Relaxed structures: BaPtSi3

One point defect at a time was put into BaPtSi3: Si vacancy (5-fold site); Pt interstitial; C interstitial. The perfect cell has 25 atoms. Its lattice was held, and the atoms relaxed.

A neutral Pt interstitial in BaPtSi3 (I4mm), 25-atom cell, relaxed in r2SCAN:
26
Lattice="-5.0438 -6.2527 -3.1264 5.0438 3.1264 -6.2527 5.0438 -6.2527 -3.1264" pbc="T T T"
Ba 3.968 -9.387 -9.456
Pt 2.437 -6.295 -9.419
Si 4.95 -6.139 -9.389
Pt 1.275 -2.787 -8.619
Si 1.391 -11.022 -7.854
Si 1.379 -7.961 -7.883
Si 6.432 -4.736 -7.862
Si 6.433 -1.58 -7.876
Si 1.535 -4.879 -7.606
Si 1.616 -1.036 -7.263
Ba 3.962 -6.373 -6.49
Pt 2.48 -9.423 -6.267
Si 0.001 -6.257 -6.281
Si 5.06 -3.178 -6.293
Pt 2.576 -3.124 -6.162
Ba 4.157 0.044 -6.19
Si 1.369 -7.845 -4.751
Si 1.374 -4.676 -4.744
Si 1.43 -1.603 -4.647
Si 4.618 -6.305 -3.73
Ba -0.978 -6.268 -3.207
Pt 2.371 -6.284 -3.21
Si -0.007 -3.199 -3.173
Pt 2.484 -0.014 -3.168
Ba 4.004 -3.168 -3.129
Si 1.377 -1.56 -1.647

A neutral Pt interstitial in BaPtSi3 (I4mm), 25-atom cell, relaxed in PBEsol:
26
Lattice="-4.9883 -6.1991 -3.0996 4.9883 3.0996 -6.1991 4.9883 -6.1991 -3.0996" pbc="T T T"
Ba 3.935 -9.308 -9.381
Pt 2.418 -6.242 -9.338
Si 4.852 -6.085 -9.298
Pt 1.294 -2.7 -8.571
Si 1.387 -10.917 -7.798
Si 1.365 -7.879 -7.799
Si 6.357 -4.714 -7.799
Si 6.354 -1.573 -7.802
Si 1.508 -4.819 -7.572
Si 1.608 -0.993 -7.16
Ba 3.917 -6.306 -6.424
Pt 2.468 -9.349 -6.211
Si -0.02 -6.205 -6.234
Si 4.993 -3.16 -6.232
Pt 2.548 -3.099 -6.121
Ba 4.125 0.027 -6.136
Si 1.346 -7.766 -4.728
Si 1.352 -4.639 -4.703
Si 1.395 -1.599 -4.597
Si 4.57 -6.292 -3.687
Ba -0.948 -6.218 -3.185
Pt 2.345 -6.237 -3.174
Si -0.028 -3.171 -3.146
Ba 3.967 -3.156 -3.106
Pt 2.474 -0.02 -3.142
Si 1.369 -1.564 -1.635

A neutral C interstitial in BaPtSi3 (I4mm), 25-atom cell, relaxed in r2SCAN:
26
Lattice="-5.0438 -6.2527 -3.1264 5.0438 3.1264 -6.2527 5.0438 -6.2527 -3.1264" pbc="T T T"
Ba 4.026 -9.368 -9.399
Pt 2.48 -6.303 -9.391
Si 5.073 -6.235 -9.414
Ba 3.884 -3.152 -9.364
Pt 7.503 -3.204 -9.391
Si 1.575 -10.792 -7.831
Si 1.397 -7.819 -7.824
Si 6.442 -4.758 -7.849
Si 6.443 -1.658 -7.799
Si 1.553 -1.423 -7.801
Si 1.377 -4.851 -7.724
C 0.881 -11.48 -6.255
Pt 2.663 -9.166 -6.252
Ba 4.011 -6.238 -6.261
Si 5.092 -3.205 -6.266
Pt 2.428 -3.146 -6.274
Si 4.935 2.65 -6.267
Si -0.027 -6.273 -6.199
Ba 3.972 -0.151 -6.214
Si 1.374 -7.819 -4.706
Si 1.4 -4.734 -4.674
Si 1.4 -1.583 -4.657
Ba 3.986 -3.178 -3.151
Si 0.07 -3.208 -3.118
Pt 2.457 -0.004 -3.09
Si 1.39 -1.703 -1.654

A neutral C interstitial in BaPtSi3 (I4mm), 25-atom cell, relaxed in PBEsol:
26
Lattice="-4.9883 -6.1991 -3.0996 4.9883 3.0996 -6.1991 4.9883 -6.1991 -3.0996" pbc="T T T"
Ba 3.991 -9.29 -9.317
Pt 2.468 -6.245 -9.311
Si 4.989 -6.189 -9.326
Pt 7.429 -3.173 -9.307
Ba 3.85 -3.117 -9.29
Si 1.557 -10.696 -7.793
Si 1.368 -7.753 -7.76
Si 6.358 -4.716 -7.781
Si 1.369 -4.797 -7.663
Si 6.365 -1.641 -7.727
Si 1.539 -1.41 -7.704
C 0.9 -11.384 -6.2
Pt 2.631 -9.095 -6.197
Si -0.044 -6.223 -6.153
Ba 3.969 -6.196 -6.208
Si 4.993 -3.178 -6.214
Pt 2.436 -3.123 -6.214
Ba 3.94 -0.143 -6.163
Si 4.861 2.633 -6.213
Si 1.345 -7.753 -4.658
Si 1.383 -4.696 -4.64
Si 1.384 -1.574 -4.62
Si 0.058 -3.182 -3.092
Ba 3.956 -3.16 -3.118
Pt 2.449 -0.004 -3.072
Si 1.382 -1.678 -1.636
